Relaxed structures: Sr3V2O8

Biaxial strain was applied to Sr3V2O8 in the (10-10) plane. Positive strain is tensile. The atoms and the rest of the lattice relaxed, so that the only stress is the imposed one.

Sr3V2O8 (R-3m), -1% biaxial strain in the (10-10) plane, relaxed in HSE06 (VASP):
{"group": "C2/m", "cell": {"a": 9.87, "b": 5.586, "c": 7.392, "beta": 116.42}, "sites": [["O", "4i", 0.176, 0.5, 0.035], ["O", "4i", 0.2302, 0.5, 0.6978], ["O", "8j", 0.0159, 0.2513, 0.3039], ["Sr", "2a", 0, 0, 0], ["Sr", "4i", 0.2006, 0, 0.6032], ["V", "4i", 0.0942, 0.5, 0.7818]]}

Sr3V2O8 (R-3m), -1% biaxial strain in the (10-10) plane, relaxed in PBEsol (VASP):
{"group": "C2/m", "cell": {"a": 9.767, "b": 5.526, "c": 7.375, "beta": 116.23}, "sites": [["O", "4i", 0.1765, 0.5, 0.0366], ["O", "4i", 0.2318, 0.5, 0.6955], ["O", "8j", 0.018, 0.2478, 0.3063], ["Sr", "2a", 0, 0, 0], ["Sr", "4i", 0.2015, 0, 0.6043], ["V", "4i", 0.094, 0.5, 0.7809]]}

Sr3V2O8 (R-3m), -1% biaxial strain in the (10-10) plane, relaxed in r2SCAN (VASP):
{"group": "C2/m", "cell": {"a": 9.827, "b": 5.562, "c": 7.419, "beta": 116.24}, "sites": [["O", "4i", 0.1763, 0.5, 0.0357], ["O", "4i", 0.2311, 0.5, 0.6963], ["O", "8j", 0.0174, 0.2492, 0.3056], ["Sr", "2a", 0, 0, 0], ["Sr", "4i", 0.2014, 0, 0.6042], ["V", "4i", 0.094, 0.5, 0.7812]]}

Sr3V2O8 (R-3m), +1% biaxial strain in the (10-10) plane, relaxed in HSE06 (VASP):
{"group": "C2/m", "cell": {"a": 9.68, "b": 5.699, "c": 7.48, "beta": 115.45}, "sites": [["O", "4i", 0.1798, 0.5, 0.0318], ["O", "4i", 0.2307, 0.5, 0.6959], ["O", "8j", 0.0169, 0.2549, 0.3019], ["Sr", "2a", 0, 0, 0], ["Sr", "4i", 0.2026, 0, 0.6068], ["V", "4i", 0.0942, 0.5, 0.7825]]}

Sr3V2O8 (R-3m), +1% biaxial strain in the (10-10) plane, relaxed in PBEsol (VASP):
{"group": "C2/m", "cell": {"a": 9.572, "b": 5.638, "c": 7.459, "beta": 115.19}, "sites": [["O", "4i", 0.1805, 0.5, 0.0338], ["O", "4i", 0.2324, 0.5, 0.6936], ["O", "8j", 0.0188, 0.2511, 0.3043], ["Sr", "2a", 0, 0, 0], ["Sr", "4i", 0.2024, 0, 0.6075], ["V", "4i", 0.0939, 0.5, 0.7819]]}

Sr3V2O8 (R-3m), +1% biaxial strain in the (10-10) plane, relaxed in r2SCAN (VASP):
{"group": "C2/m", "cell": {"a": 9.639, "b": 5.675, "c": 7.504, "beta": 115.21}, "sites": [["O", "4i", 0.18, 0.5, 0.0327], ["O", "4i", 0.2317, 0.5, 0.6943], ["O", "8j", 0.018, 0.2525, 0.3036], ["Sr", "2a", 0, 0, 0], ["Sr", "4i", 0.2024, 0, 0.6075], ["V", "4i", 0.094, 0.5, 0.782]]}

Sr3V2O8 (R-3m), +2% biaxial strain in the (10-10) plane, relaxed in HSE06 (VASP):
{"group": "C2/m", "cell": {"a": 9.59, "b": 5.755, "c": 7.515, "beta": 114.83}, "sites": [["O", "4i", 0.1822, 0.5, 0.0302], ["O", "4i", 0.2314, 0.5, 0.6943], ["O", "8j", 0.0166, 0.2567, 0.3004], ["Sr", "2a", 0, 0, 0], ["Sr", "4i", 0.2037, 0, 0.6091], ["V", "4i", 0.0948, 0.5, 0.7829]]}

Sr3V2O8 (R-3m), +2% biaxial strain in the (10-10) plane, relaxed in PBEsol (VASP):
{"group": "C2/m", "cell": {"a": 9.48, "b": 5.694, "c": 7.496, "beta": 114.59}, "sites": [["O", "4i", 0.1829, 0.5, 0.0322], ["O", "4i", 0.2331, 0.5, 0.6922], ["O", "8j", 0.0186, 0.2528, 0.3029], ["Sr", "2a", 0, 0, 0], ["Sr", "4i", 0.203, 0, 0.6095], ["V", "4i", 0.0944, 0.5, 0.7823]]}

Sr3V2O8 (R-3m), +2% biaxial strain in the (10-10) plane, relaxed in r2SCAN (VASP):
{"group": "C2/m", "cell": {"a": 9.548, "b": 5.731, "c": 7.54, "beta": 114.61}, "sites": [["O", "4i", 0.1822, 0.5, 0.0312], ["O", "4i", 0.2323, 0.5, 0.693], ["O", "8j", 0.0178, 0.2542, 0.3021], ["Sr", "2a", 0, 0, 0], ["Sr", "4i", 0.2031, 0, 0.6094], ["V", "4i", 0.0945, 0.5, 0.7825]]}

Sr3V2O8 (R-3m), +2% biaxial strain in the (10-10) plane, other dimensions held, relaxed in HSE06 (VASP):
{"group": "C2/m", "cell": {"a": 9.773, "b": 5.755, "c": 7.559, "beta": 115.53}, "sites": [["O", "4i", 0.1796, 0.5, 0.0301], ["O", "4i", 0.23, 0.5, 0.697], ["O", "8j", 0.0163, 0.2567, 0.3006], ["Sr", "2a", 0, 0, 0], ["Sr", "4i", 0.2039, 0, 0.6083], ["V", "4i", 0.0944, 0.5, 0.7829]]}

Sr3V2O8 (R-3m), +2% biaxial strain in the (10-10) plane, other dimensions held, relaxed in PBEsol (VASP):
{"group": "C2/m", "cell": {"a": 9.668, "b": 5.694, "c": 7.54, "beta": 115.31}, "sites": [["O", "4i", 0.1802, 0.5, 0.032], ["O", "4i", 0.2317, 0.5, 0.6947], ["O", "8j", 0.0182, 0.2529, 0.3031], ["Sr", "2a", 0, 0, 0], ["Sr", "4i", 0.2035, 0, 0.6085], ["V", "4i", 0.0941, 0.5, 0.7822]]}

Sr3V2O8 (R-3m), +2% biaxial strain in the (10-10) plane, other dimensions held, relaxed in r2SCAN (VASP):
{"group": "C2/m", "cell": {"a": 9.732, "b": 5.731, "c": 7.585, "beta": 115.32}, "sites": [["O", "4i", 0.1799, 0.5, 0.031], ["O", "4i", 0.231, 0.5, 0.6954], ["O", "8j", 0.0174, 0.2543, 0.3023], ["Sr", "2a", 0, 0, 0], ["Sr", "4i", 0.2035, 0, 0.6086], ["V", "4i", 0.0943, 0.5, 0.7824]]}
